Crystal record: HgZnSTe (P2)

The starting structure is that of HgS (P3_221), with half of the Hg replaced by Zn and half of the S replaced by Te in one ordered arrangement.

How was it computed?
Structure relaxed by r2SCAN+D3(BJ) in our DFT code. Relaxed separately: rVV10 (our DFT code) and the machine-learned potential PET-MAD-S 1.6+D3(BJ).

Computing times, on virtual CPUs of a shared AMD EPYC server
Method | k-points | One run
r2SCAN+D3(BJ) (our DFT code) | 3×6×3 | 1.8 min on 1 CPU
r2SCAN+D3(BJ) (VASP) | 3×6×3 | not given
rVV10 (our DFT code) | 3×6×3 | 58 s on 1 CPU
mBEEF (VASP) | 3×6×3 | not given
r2SCAN+D3(BJ)-ATM (our DFT code) | 3×6×3 | 63 s on 1 CPU
HSE06+D3(BJ) (VASP) | 2×3×2 | not given
PET-MAD-S 1.6+D3(BJ) | n/a | under 1 s on 1 CPU
One run is the wall time to compute the 12-atom cell from scratch, at fixed geometry with those k-points, plus any analysis of its bands, orbitals and charges, which differs between methods. Semilocal runs correct the energies, forces and stresses of HSE06+D3(BJ) (VASP) for a coarse k-mesh, and a single run's time leaves them out.

The formation energy's elemental references include the S8 molecule.

Where are the atoms?
The crystal is monoclinic (P2). Its primitive cell in POSCAR format:
HgZnSTe
1.0
7.2561 0 -0.1044
0 4.2095 0
-0.1329 0 9.5535
S Zn Te Hg
3 3 3 3
Direct
0.2417 0.7254 0.3545
0.5 0.9858 0
0.7583 0.7254 0.6455
0 0.606 0.5
0.3063 0.732 0.8495
0.6937 0.732 0.1505
0 0.5483 0
0.2369 0.257 0.682
0.7631 0.257 0.318
0.1928 0.16 0.1845
0.5 0.1111 0.5
0.8072 0.16 0.8155

What is known of its stability?
At 0 K, rVV10 finds no imaginary vibration at the zone centre.

What does the calculation predict?
Property | Method and value
Formation energy (eV/atom) | r2SCAN+D3(BJ) gives −0.352, rVV10 gives −0.274, PET-MAD-S 1.6+D3(BJ) gives −0.370
Bulk modulus (GPa) | rVV10 gives 32, PET-MAD-S 1.6+D3(BJ) gives 44
Shear modulus (GPa) | rVV10 gives 13, PET-MAD-S 1.6+D3(BJ) gives 19